Relaxed structures: Cd3S2Se

A uniaxial stress strained Cd3S2Se along [0001]. Positive strain is tensile. Indices refer to the conventional cell of the ordered crystal (P3m1). On the cubic axes of the simpler crystal in which S and Se aren't told apart, [0001] is of the type <111>. The atoms and the rest of the lattice relaxed, so that the only stress is the imposed one.

Cd3S2Se (P3m1), -1% uniaxial strain along [0001], relaxed in PBEsol (VASP):
{"group": "P3m1", "cell": {"a": 4.196, "c": 20.314}, "sites": [["Cd", "1a", 0, 0, 0.0098], ["Cd", "1a", 0, 0, 0.4959], ["Cd", "1b", "1/3", "2/3", 0.1718], ["Cd", "1b", "1/3", "2/3", 0.6576], ["Cd", "1c", "2/3", "1/3", 0.3339], ["Cd", "1c", "2/3", "1/3", 0.8335], ["S", "1a", 0, 0, 0.3717], ["S", "1b", "1/3", "2/3", 0.0476], ["S", "1b", "1/3", "2/3", 0.5337], ["S", "1c", "2/3", "1/3", 0.2096], ["Se", "1a", 0, 0, 0.8804], ["Se", "1c", "2/3", "1/3", 0.7046]]}

Cd3S2Se (P3m1), +1% uniaxial strain along [0001], relaxed in PBEsol (VASP):
{"group": "P3m1", "cell": {"a": 4.17, "c": 20.724}, "sites": [["Cd", "1a", 0, 0, 0.0086], ["Cd", "1a", 0, 0, 0.4951], ["Cd", "1b", "1/3", "2/3", 0.1708], ["Cd", "1b", "1/3", "2/3", 0.6568], ["Cd", "1c", "2/3", "1/3", 0.3329], ["Cd", "1c", "2/3", "1/3", 0.8325], ["S", "1a", 0, 0, 0.3727], ["S", "1b", "1/3", "2/3", 0.0484], ["S", "1b", "1/3", "2/3", 0.5349], ["S", "1c", "2/3", "1/3", 0.2106], ["Se", "1a", 0, 0, 0.8811], ["Se", "1c", "2/3", "1/3", 0.7055]]}

Cd3S2Se (P3m1), +2% uniaxial strain along [0001], relaxed in PBEsol (VASP):
{"group": "P3m1", "cell": {"a": 4.157, "c": 20.929}, "sites": [["Cd", "1a", 0, 0, 0.0081], ["Cd", "1a", 0, 0, 0.4947], ["Cd", "1b", "1/3", "2/3", 0.1703], ["Cd", "1b", "1/3", "2/3", 0.6565], ["Cd", "1c", "2/3", "1/3", 0.3325], ["Cd", "1c", "2/3", "1/3", 0.8321], ["S", "1a", 0, 0, 0.3732], ["S", "1b", "1/3", "2/3", 0.0488], ["S", "1b", "1/3", "2/3", 0.5354], ["S", "1c", "2/3", "1/3", 0.211], ["Se", "1a", 0, 0, 0.8815], ["Se", "1c", "2/3", "1/3", 0.7059]]}

Cd3S2Se (P3m1), +2% uniaxial strain along [0001], other dimensions held, relaxed in PBEsol (VASP):
{"group": "P3m1", "cell": {"a": 4.182, "c": 20.929}, "sites": [["Cd", "1a", 0, 0, 0.0083], ["Cd", "1a", 0, 0, 0.4949], ["Cd", "1b", "1/3", "2/3", 0.1705], ["Cd", "1b", "1/3", "2/3", 0.6567], ["Cd", "1c", "2/3", "1/3", 0.3327], ["Cd", "1c", "2/3", "1/3", 0.8323], ["S", "1a", 0, 0, 0.373], ["S", "1b", "1/3", "2/3", 0.0486], ["S", "1b", "1/3", "2/3", 0.5352], ["S", "1c", "2/3", "1/3", 0.2108], ["Se", "1a", 0, 0, 0.8812], ["Se", "1c", "2/3", "1/3", 0.7057]]}
